Tetragonal Nb3Ru2Al from first principles

This crystal was modelled from Ta3Ru2Al (P4/mmm; itself made from TaRu by substitution) by replacing Ta by Nb.

Method
PBEsol: plane-wave DFT, gave the structure
PET-OMat-S: machine-learned potential, relaxed for itself

Computing times, on virtual CPUs of a shared Intel Xeon (Granite Rapids) server
Method | k-points | One run
PBEsol | 14×14×4 | 67 s on 1 CPU
r2SCAN | 14×14×4 | 99 s on 1 CPU
PET-OMat-S | n/a | under 1 s on 1 CPU
One run is the wall time to compute the 6-atom cell from scratch, at fixed geometry with those k-points, plus any analysis of its bands, orbitals and charges, which differs between methods.

The plasma energy is the unscreened one, from the bands' slopes on the Fermi surface, which was sampled on a fine grid of its own, and not on the k-mesh. It is not the plasmon's energy, which is shifted by transitions between bands. Among metals that have been measured, Drude fits to optical data mostly come within 10% of such values for simple and noble metals. They are up to about 40% lower for transition metals and their compounds, and lower still for strongly correlated ones. The mean over directions is a root mean square, and can be far from the value in any one direction: here the values in the basal plane and along c differ by a factor of up to 1.9. The resistivity is only the part that phonons cause in a perfect, ordered crystal, by the Boltzmann equation with harmonic phonons and no thermal expansion. In tests, half of 39 compounds measured 1.2 to 2 times PBEsol's, in part from their defects. A third measured more, carbides often several times as much, and a few somewhat less. The mean over directions is the inverse of the mean conductivity, and is near a polycrystal's value.

Structure
The crystal is tetragonal (P4/mmm). Its primitive cell in extended XYZ format, in Å:
6
Lattice="2.9804 0 0 0 2.9804 0 0 0 10.7726" pbc="T T T"
Al 0 0 5.386
Ru 0 0 9.19
Ru 0 0 1.582
Nb 1.49 1.49 0
Nb 1.49 1.49 3.424
Nb 1.49 1.49 7.348

Stability
At 0 K, PBEsol finds no imaginary vibration in a supercell of 108 atoms.

Properties
Property | Method and value
Formation energy (eV/atom) | PBEsol gives −0.201, PET-OMat-S gives −0.191
Volume per atom (Å³) | PBEsol gives 15.95, PET-OMat-S gives 16.52
Resistivity from phonons at 300 K (mean over directions), in μΩ cm | PBEsol gives 41.9
Drude plasma energy (mean over directions), in eV | PBEsol gives 4.36

It has no band gap in PBEsol, and the states at the Fermi level are mainly Nb d and Ru d.